Relaxed structures: Te

Films of Te with (0001) faces were cut to different thicknesses. Each has the bulk's composition, and bare surfaces. The in-plane lattice was held at the bulk's, and all atoms relaxed.

The (0001) surface of Te (P3121), 4.0 Å film, relaxed in LDA (VASP):
2
Lattice="4.2797 0 0 -2.1399 3.7064 0 0 0 14.9916" pbc="T T F"
Te 0.943 3.692 6.708
Te 2.726 2.663 8.284

The (0001) surface of Te (P3121), 8.0 Å film, relaxed in LDA (VASP):
4
Lattice="4.2797 0 0 -2.1399 3.7064 0 0 0 18.9749" pbc="T T F"
Te 0.818 3.541 6.7
Te -1.429 2.481 8.579
Te 0.711 1.225 10.396
Te 2.958 0.165 12.275

The (0001) surface of Te (P3121), 11.9 Å film, relaxed in LDA (VASP):
6
Lattice="4.2797 0 0 -2.1399 3.7064 0 0 0 22.9582" pbc="T T F"
Te 2.854 0 6.745
Te -1.426 2.471 8.511
Te 0.714 1.236 10.286
Te 2.853 0 12.672
Te 2.853 2.471 14.447
Te 0.713 1.235 16.213

The (0001) surface of Te (P3121), 15.9 Å film, relaxed in LDA (VASP) (doubtful):
8
Lattice="4.2797 0 0 -2.1399 3.7064 0 0 0 26.9415" pbc="T T F"
Te 0.888 3.633 6.92
Te 2.771 2.547 8.635
Te 0.762 1.236 10.51
Te 0.871 3.648 12.575
Te 2.724 2.578 14.367
Te 0.689 1.278 16.431
Te 0.821 3.673 18.307
Te 2.703 2.585 20.021
